Crystal record: Sc2Ga4AlInO12 (C2)

This crystal was modelled from ScGa2AlO6 (C2/c) by replacing 50% of the Al by In in an ordered pattern.

How was it computed?
Structure relaxed by r2SCAN in the program VASP. Also run on that structure: the hybrid HSE06 (VASP). Relaxed separately: PBEsol (Quantum ESPRESSO).

Computing times, on virtual CPUs of a shared Intel Xeon server
Method | k-points | One run
r2SCAN (VASP) | 4×4×4 | not given
PBEsol (Quantum ESPRESSO) | 4×4×4 | 3.9 min on 8 CPUs
B1WC (VASP) | 2×2×3 | not given
HSE06 (VASP) | 2×2×3 | not given
One run is the wall time to compute the 20-atom cell from scratch, at fixed geometry with those k-points, plus any analysis of its bands, orbitals and charges, which differs between methods.

Where are the atoms?
data_Sc2Ga4AlInO12
_symmetry_space_group_name_H-M 'C2'
_symmetry_Int_Tables_number 5
_cell_length_a 9.659
_cell_length_b 9.053
_cell_length_c 5.308
_cell_angle_alpha 90
_cell_angle_beta 99.17
_cell_angle_gamma 90
loop_
_atom_site_label
_atom_site_fract_x
_atom_site_fract_y
_atom_site_fract_z
O1 0.1039 0.2591 0.331
O2 0.3818 0.2473 0.1313
O3 0.1093 0.1008 0.8818
O4 0.1164 0.9131 0.3732
O5 0.126 0.4152 0.8684
O6 0.3532 0.0761 0.6304
In1 0 0.7187 0.5
Al1 0 0.2753 0
Sc1 0 0.0999 0.5
Sc2 0 0.9071 0
Ga1 0.1883 0.4012 0.5486
Ga2 0.1951 0.5866 0.0451

What is known of its stability?
At 0 K, the machine-learned potential MACE-MPA-0 finds no imaginary vibration in a supercell of 40 atoms. Its r2SCAN energy of mixing from ScGa2AlO6 and ScGa2InO6 in the C2/c structure is +17 meV/atom.

What does the calculation predict?
Method | Band gap (eV) | Formation energy (eV/atom) | Volume per atom (Å³) | Harmonic-mean electron mass (m_e)
r2SCAN | 3.35 | −2.641 | 11.46 | 0.355
HSE06 | 4.48 | n/a | n/a | n/a
PBEsol | 2.72 | −2.443 | 11.36 | n/a

In r2SCAN the gap is indirect; the valence edge is mainly O p; the conduction edge is mainly O s and Ga s.